Relaxed structures: Cd4HgZn3Se8

One point defect at a time was put into Cd4HgZn3Se8: Se vacancy (site 5 of 8); Cd vacancy (site 4 of 4). The perfect cell has 32 atoms. Its lattice was held, and the atoms relaxed.

Cd4HgZn3Se8 (Cm), relaxed in r2SCAN (our DFT code):
{"group": "Cm", "cell": {"a": 28.703, "b": 4.199, "c": 7.291, "beta": 104.69}, "sites": [["Cd", "2a", 0.1211, 0.5, 0.2854], ["Cd", "2a", 0.2489, 0, 0.5875], ["Cd", "2a", 0.3789, 0.5, 0.5477], ["Cd", "2a", 0.3817, 0, 0.0485], ["Hg", "2a", 0.2495, 0.5, 0.0758], ["Se", "2a", 0.0898, 0, 0.4393], ["Se", "2a", 0.0914, 0.5, 0.9089], ["Se", "2a", 0.2089, 0, 0.8745], ["Se", "2a", 0.2159, 0.5, 0.3824], ["Se", "2a", 0.3439, 0, 0.6813], ["Se", "2a", 0.3449, 0.5, 0.1773], ["Se", "2a", 0.4747, 0.5, 0.6428], ["Se", "2a", 0.4771, 0, 0.1426], ["Zn", "2a", 0.0016, 0, 0.3389], ["Zn", "2a", 0.0026, 0.5, 0.8324], ["Zn", "2a", 0.12, 0, 0.7866]]}

Cd4HgZn3Se8 (Cm), relaxed in PBEsol (our DFT code):
{"group": "Cm", "cell": {"a": 28.472, "b": 4.17, "c": 7.235, "beta": 104.71}, "sites": [["Cd", "2a", 0.1211, 0.5, 0.2857], ["Cd", "2a", 0.2489, 0, 0.5875], ["Cd", "2a", 0.3789, 0.5, 0.5473], ["Cd", "2a", 0.3816, 0, 0.0482], ["Hg", "2a", 0.2494, 0.5, 0.0762], ["Se", "2a", 0.0898, 0, 0.439], ["Se", "2a", 0.0916, 0.5, 0.9094], ["Se", "2a", 0.2093, 0, 0.875], ["Se", "2a", 0.216, 0.5, 0.3826], ["Se", "2a", 0.344, 0, 0.6809], ["Se", "2a", 0.3449, 0.5, 0.1769], ["Se", "2a", 0.4746, 0.5, 0.6427], ["Se", "2a", 0.477, 0, 0.1425], ["Zn", "2a", 0.0013, 0, 0.3384], ["Zn", "2a", 0.0024, 0.5, 0.8324], ["Zn", "2a", 0.1201, 0, 0.7871]]}

Cd4HgZn3Se8 (started in Cm), relaxed in LDA (CP2K):
32
Lattice="0 -8.2686 0 1.841 -4.1343 -6.9339 12.308 -2.0671 6.9773" pbc="T T T"
Se 2.138 -10.336 -5.627
Se 2.138 -6.202 -5.627
Cd 4.657 -10.336 -4.95
Cd 4.657 -6.201 -4.95
Se 5.335 -8.269 -3.544
Se 5.335 -4.134 -3.544
Hg 7.865 -12.402 -2.916
Hg 7.865 -8.268 -2.916
Se 1.279 -8.27 -2.124
Se 1.279 -4.135 -2.124
Cd 3.808 -8.269 -1.452
Cd 3.808 -4.134 -1.452
Se 8.128 -8.268 -0.323
Se 8.128 -4.134 -0.323
Se 4.43 -6.202 -0.034
Se 4.43 -2.067 -0.034
Cd 10.638 -12.403 0.332
Cd 10.638 -8.269 0.332
Cd 6.939 -10.335 0.648
Cd 6.939 -6.201 0.648
Se 11.132 -10.336 1.837
Se 11.132 -6.201 1.837
Zn 13.493 -10.336 2.37
Zn 13.493 -6.201 2.37
Se 7.393 -6.201 3.195
Se 7.393 -2.067 3.195
Zn 9.742 -10.336 3.827
Zn 9.742 -6.201 3.827
Se 10.225 -8.269 5.07
Se 10.225 -4.134 5.07
Zn 12.558 -8.27 5.782
Zn 12.558 -4.136 5.782

A neutral Se vacancy (site 5 of 8) in Cd4HgZn3Se8 (Cm), 32-atom cell, relaxed in r2SCAN (our DFT code):
31
Lattice="0 -8.3986 0 1.8722 -4.1993 -7.046 12.483 -2.0996 7.0814" pbc="T T T"
Se 2.264 -10.487 -5.631
Se 2.285 -6.313 -5.626
Cd 4.93 -10.491 -5.162
Cd 4.961 -6.311 -5.167
Zn 1.516 -4.206 -4.195
Se 5.485 -4.199 -3.708
Se 5.466 -8.403 -3.639
Hg 8.031 -12.584 -3.039
Hg 8.028 -8.401 -2.907
Se 1.353 -8.41 -2.115
Cd 3.179 -4.198 -2.13
Cd 4.028 -8.405 -1.399
Se 8.331 -4.224 -0.381
Se 8.19 -8.38 -0.265
Se 4.399 -6.063 -0.342
Se 4.43 -2.344 -0.348
Cd 10.812 -12.681 0.491
Cd 6.946 -10.583 0.519
Cd 10.725 -8.315 0.49
Cd 6.897 -6.216 0.544
Se 11.293 -10.491 1.903
Se 11.538 -6.308 2.066
Zn 13.68 -10.493 2.365
Se 7.498 -2.124 3.138
Se 7.553 -6.267 3.158
Zn 9.837 -10.498 3.887
Zn 9.91 -6.286 3.883
Se 10.336 -8.415 5.221
Se 10.306 -4.17 5.247
Zn 12.52 -8.826 6.149
Zn 12.497 -3.769 6.167

A neutral Se vacancy (site 5 of 8) in Cd4HgZn3Se8 (Cm), 32-atom cell, relaxed in PBEsol (our DFT code):
31
Lattice="0 -8.3408 0 1.8568 -4.1704 -6.993 12.3804 -2.0852 7.028" pbc="T T T"
Se 2.25 -10.422 -5.575
Se 2.272 -6.263 -5.57
Cd 4.893 -10.425 -5.113
Cd 4.927 -6.262 -5.121
Zn 1.512 -4.178 -4.187
Se 5.434 -4.171 -3.658
Se 5.416 -8.345 -3.604
Hg 7.977 -12.497 -3.024
Hg 7.957 -8.341 -2.88
Se 1.359 -8.353 -2.101
Cd 3.143 -4.17 -2.111
Cd 4.001 -8.348 -1.373
Se 8.265 -4.197 -0.386
Se 8.116 -8.321 -0.258
Se 4.354 -6.009 -0.339
Se 4.388 -2.343 -0.346
Cd 10.729 -12.594 0.484
Cd 6.888 -10.516 0.508
Cd 10.637 -8.258 0.482
Cd 6.837 -6.169 0.533
Se 11.2 -10.418 1.883
Se 11.449 -6.266 2.041
Zn 13.574 -10.42 2.36
Se 7.477 -6.217 3.126
Se 7.426 -2.114 3.106
Zn 9.825 -6.241 3.848
Zn 9.754 -10.425 3.857
Se 10.244 -8.355 5.176
Se 10.212 -4.142 5.204
Zn 12.426 -8.76 6.1
Zn 12.401 -3.748 6.118

A neutral Se vacancy (site 5 of 8) in Cd4HgZn3Se8 (Cm), 32-atom cell, relaxed in LDA (CP2K):
31
Lattice="0 -8.2686 0 1.841 -4.1343 -6.9339 12.308 -2.0671 6.9773" pbc="T T T"
Se 2.232 -10.337 -5.524
Se 2.255 -6.204 -5.52
Cd 4.86 -10.34 -5.067
Cd 4.892 -6.202 -5.076
Zn 1.483 -4.142 -4.176
Se 5.383 -8.272 -3.572
Se 5.381 -4.135 -3.6
Hg 7.91 -12.39 -2.989
Hg 7.903 -8.271 -2.858
Se 1.361 -8.281 -2.09
Cd 3.072 -4.136 -2.092
Cd 3.973 -8.277 -1.359
Se 8.217 -4.16 -0.376
Se 8.067 -8.249 -0.254
Se 4.328 -5.948 -0.337
Se 4.362 -2.334 -0.344
Cd 10.668 -12.482 0.481
Cd 6.846 -10.424 0.517
Cd 10.573 -8.189 0.477
Cd 6.796 -6.115 0.543
Se 11.141 -10.326 1.876
Se 11.374 -6.212 2.034
Zn 13.5 -10.33 2.354
Se 7.435 -6.169 3.114
Se 7.385 -2.092 3.095
Zn 9.698 -10.332 3.83
Zn 9.765 -6.188 3.833
Se 10.196 -8.28 5.137
Se 10.161 -4.106 5.162
Zn 12.374 -8.668 6.045
Zn 12.344 -3.728 6.062

A neutral Cd vacancy (site 4 of 4) in Cd4HgZn3Se8 (Cm), 32-atom cell, relaxed in r2SCAN (our DFT code):
31
Lattice="0 -8.3986 0 1.8722 -4.1993 -7.046 12.483 -2.0996 7.0814" pbc="T T T"
Se 2.299 -10.494 -5.693
Se 2.209 -6.298 -5.704
Cd 4.778 -6.301 -4.96
Zn 1.254 -8.475 -4.718
Zn 1.263 -4.118 -4.716
Se 5.357 -12.425 -3.719
Se 5.361 -8.574 -3.717
Hg 7.818 -12.595 -3.003
Hg 7.823 -8.406 -3.004
Se 1.332 -8.389 -2.166
Se 1.332 -4.207 -2.165
Cd 3.927 -8.331 -1.489
Cd 3.928 -4.268 -1.488
Zn 0.33 -2.097 -1.201
Se 8.239 -8.378 -0.344
Se 8.236 -4.223 -0.345
Se 4.496 -2.099 -0.046
Se 4.371 -6.299 0.129
Cd 10.812 -12.601 0.334
Cd 10.813 -8.395 0.331
Cd 6.92 -6.299 0.643
Cd 7.04 -10.5 0.651
Se 11.294 -10.497 1.861
Se 11.305 -6.298 1.864
Se 7.49 -6.302 3.257
Se 7.46 -2.101 3.268
Zn 9.89 -10.5 3.882
Zn 9.903 -6.298 3.885
Se 10.381 -8.4 5.147
Se 10.4 -4.197 5.151
Zn 12.764 -8.398 5.96

A neutral Cd vacancy (site 4 of 4) in Cd4HgZn3Se8 (Cm), 32-atom cell, relaxed in PBEsol (our DFT code):
31
Lattice="0 -8.3408 0 1.8568 -4.1704 -6.993 12.3804 -2.0852 7.028" pbc="T T T"
Se 2.198 -6.255 -5.655
Se 2.335 -10.421 -5.635
Cd 4.749 -6.259 -4.904
Zn 1.255 -8.422 -4.683
Zn 1.267 -4.083 -4.681
Se 5.306 -12.309 -3.713
Se 5.308 -8.547 -3.712
Hg 7.751 -12.504 -2.983
Hg 7.754 -8.351 -2.982
Se 1.327 -8.328 -2.149
Se 1.328 -4.18 -2.147
Cd 3.91 -8.261 -1.484
Cd 3.911 -4.252 -1.483
Zn 0.34 -2.083 -1.185
Se 8.163 -8.316 -0.344
Se 8.155 -4.197 -0.346
Se 4.45 -2.085 -0.051
Se 4.303 -6.257 0.162
Cd 10.709 -12.514 0.329
Cd 10.718 -8.336 0.329
Cd 6.972 -10.426 0.641
Cd 6.842 -6.258 0.635
Se 11.203 -10.427 1.842
Se 11.218 -6.252 1.846
Se 7.42 -6.258 3.227
Se 7.384 -2.087 3.24
Zn 9.801 -10.427 3.852
Zn 9.818 -6.254 3.855
Se 10.295 -8.342 5.114
Se 10.316 -4.168 5.116
Zn 12.665 -8.34 5.927

A neutral Cd vacancy (site 4 of 4) in Cd4HgZn3Se8 (Cm), 32-atom cell, relaxed in LDA (CP2K):
31
Lattice="0 -8.2686 0 1.841 -4.1343 -6.9339 12.308 -2.0671 6.9773" pbc="T T T"
Se 2.341 -10.33 -5.581
Se 2.182 -6.2 -5.606
Cd 4.718 -6.208 -4.852
Zn 1.251 -8.349 -4.644
Zn 1.264 -4.047 -4.641
Se 5.265 -12.181 -3.697
Se 5.269 -8.499 -3.694
Hg 7.699 -12.392 -2.961
Hg 7.703 -8.28 -2.958
Se 1.319 -8.255 -2.131
Se 1.319 -4.145 -2.128
Cd 3.886 -8.181 -1.474
Cd 3.888 -4.224 -1.472
Zn 0.339 -2.064 -1.174
Se 8.11 -8.239 -0.341
Se 8.097 -4.165 -0.344
Se 4.42 -2.067 -0.05
Se 4.249 -6.203 0.199
Cd 10.631 -12.407 0.327
Cd 10.647 -8.263 0.332
Cd 6.924 -10.334 0.639
Cd 6.782 -6.205 0.641
Se 11.142 -10.339 1.835
Se 11.159 -6.196 1.841
Se 7.384 -6.203 3.21
Se 7.343 -2.068 3.219
Zn 9.741 -10.337 3.825
Zn 9.762 -6.201 3.83
Se 10.242 -8.271 5.078
Se 10.262 -4.131 5.079
Zn 12.594 -8.268 5.888
